Relaxed structures: Hf3CN2

The amount of Pb in Hf3CN2 was varied, by putting it in place of one Hf atom (site 2 of 3) in cells of 36 and 12 atoms. In each cell the atoms and the lattice relaxed.

Hf3CN2 (P-3m1), relaxed in r2SCAN (VASP):
{"group": "P-3m1", "cell": {"a": 3.22, "c": 15.789}, "sites": [["C", "2d", "1/3", "2/3", 0.8322], ["Hf", "2c", 0, 0, 0.2497], ["Hf", "2d", "1/3", "2/3", 0.0856], ["Hf", "2d", "1/3", "2/3", 0.5817], ["N", "1a", 0, 0, 0], ["N", "1b", 0, 0, 0.5], ["N", "2d", "1/3", "2/3", 0.3372]]}

Hf3CN2 (P-3m1), relaxed in PBE (GPAW):
{"group": "P-3m1", "cell": {"a": 3.245, "c": 15.894}, "sites": [["C", "2d", "1/3", "2/3", 0.8323], ["Hf", "2c", 0, 0, 0.2497], ["Hf", "2d", "1/3", "2/3", 0.0855], ["Hf", "2d", "1/3", "2/3", 0.5819], ["N", "1a", 0, 0, 0], ["N", "1b", 0, 0, 0.5], ["N", "2d", "1/3", "2/3", 0.3369]]}

Pb substituting for Hf (site 2 of 3) in Hf3CN2 (P-3m1), 5.56% Pb, relaxed in r2SCAN (VASP):
{"group": "P31m", "cell": {"a": 5.623, "c": 15.925}, "sites": [["C", "3c", 0, 0.3331, 0.831], ["C", "3c", 0, 0.6493, 0.1619], ["Hf", "1a", 0, 0, 0.7508], ["Hf", "2b", "1/3", "2/3", 0.2492], ["Hf", "2b", "1/3", "2/3", 0.75], ["Hf", "3c", 0, 0.3313, 0.0798], ["Hf", "3c", 0, 0.3314, 0.584], ["Hf", "3c", 0, 0.6662, 0.9124], ["Hf", "3c", 0, 0.6735, 0.4224], ["N", "1a", 0, 0, 0.5049], ["N", "1a", 0, 0, 0.9976], ["N", "2b", "1/3", "2/3", 0.5027], ["N", "2b", "1/3", "2/3", 0.9971], ["N", "3c", 0, 0.3678, 0.3449], ["N", "3c", 0, 0.6673, 0.6643], ["Pb", "1a", 0, 0, 0.2469]]}

Pb substituting for Hf (site 2 of 3) in Hf3CN2 (P-3m1), 5.56% Pb, relaxed in PBEsol (VASP):
{"group": "P31m", "cell": {"a": 5.592, "c": 15.828}, "sites": [["C", "3c", 0, 0.333, 0.831], ["C", "3c", 0, 0.65, 0.1622], ["Hf", "1a", 0, 0, 0.7502], ["Hf", "2b", "1/3", "2/3", 0.25], ["Hf", "2b", "1/3", "2/3", 0.7494], ["Hf", "3c", 0, 0.3317, 0.0794], ["Hf", "3c", 0, 0.3319, 0.5841], ["Hf", "3c", 0, 0.6659, 0.9128], ["Hf", "3c", 0, 0.6735, 0.4225], ["N", "1a", 0, 0, 0.5046], ["N", "1a", 0, 0, 0.9976], ["N", "2b", "1/3", "2/3", 0.5026], ["N", "2b", "1/3", "2/3", 0.997], ["N", "3c", 0, 0.3624, 0.3445], ["N", "3c", 0, 0.6674, 0.6647], ["Pb", "1a", 0, 0, 0.246]]}

Pb substituting for Hf (site 2 of 3) in Hf3CN2 (P-3m1), 16.7% Pb, relaxed in r2SCAN (VASP):
12
Lattice="1.6326 -2.8277 0 1.6326 2.8277 0 0 0 17.1954" pbc="T T T"
Hf 1.633 0.943 0.997
C 1.633 -0.943 2.212
Pb 0 0 3.808
N 1.633 0.943 6.718
Hf 1.633 -0.943 7.537
N 0 0 9.085
Hf 1.633 0.943 10.328
N 1.633 -0.943 11.545
Hf 0 0 12.942
C 1.633 0.943 14.23
Hf 1.633 -0.943 15.498
N 0 0 16.872

Pb substituting for Hf (site 2 of 3) in Hf3CN2 (P-3m1), 16.7% Pb, relaxed in PBEsol (VASP):
12
Lattice="1.6231 -2.8114 0 1.6231 2.8114 0 0 0 16.9221" pbc="T T T"
Hf 1.623 0.937 1.031
C 1.623 -0.937 2.239
Pb 0 0 3.84
N 1.623 0.937 6.516
Hf 1.623 -0.937 7.379
N 0 0 8.874
Hf 1.623 0.937 10.131
N 1.623 -0.937 11.351
Hf 0 0 12.717
C 1.623 0.937 14.008
Hf 1.623 -0.937 15.28
N 0 0 16.628

Pb substituting for Hf (site 2 of 3) in Hf3CN2 (P-3m1), 16.7% Pb, relaxed in PBE (GPAW):
12
Lattice="1.6442 -2.8478 0 1.6442 2.8478 0 0 0 17.2743" pbc="T T T"
Hf 1.644 0.949 1.013
C 1.644 -0.949 2.242
Pb 0 0 3.84
N 1.644 0.949 6.716
Hf 1.644 -0.949 7.564
N 0 0 9.108
Hf 1.644 0.949 10.367
N 1.644 -0.949 11.604
Hf 0 0 12.999
C 1.644 0.949 14.296
Hf 1.644 -0.949 15.58
N 0 0 16.954
